Monoclinic HfPdS4 from first principles

HfPdS4 was derived from HfPdTe4 (P2/m; itself made from PdTe2 by substitution) by replacing Te by S.

Method
We optimised the atoms and lattice with plane-wave rev-vdW-DF2 in VASP, keeping the symmetry. We then ran r2SCAN (VASP) on the result.

Computing times, on virtual CPUs of a shared server
Method | k-points | One run
rev-vdW-DF2 (VASP) | 6×10×6 | 3.2 min on 1 CPU
r2SCAN (VASP) | 6×10×6 | 2.6 min on 2 CPUs
One run is the wall time to compute the 6-atom cell from scratch, at fixed geometry with those k-points, plus any analysis of its bands, orbitals and charges, which differs between methods.

The formation energy's elemental references include the S8 molecule.

Structure
Monoclinic, P2/m (No. 10), with a = 5.650 Å, b = 3.595 Å, c = 5.927 Å, β = 91.7°
Pd 1f (0, 1/2, 1/2)
S 2n (0.263, 1/2, 0.178), 2m (0.246, 0, 0.650)
Hf 1a (0, 0, 0)

Hf has 6 S at 2.53 to 2.54 Å; Pd has 6 S at 2.42 to 2.45 Å.

Properties
Method | Band gap (eV) | Formation energy (eV/atom) | Volume per atom (Å³)
rev-vdW-DF2 | 0.14 | −0.956 | 20.05
r2SCAN | 0.29 | n/a | n/a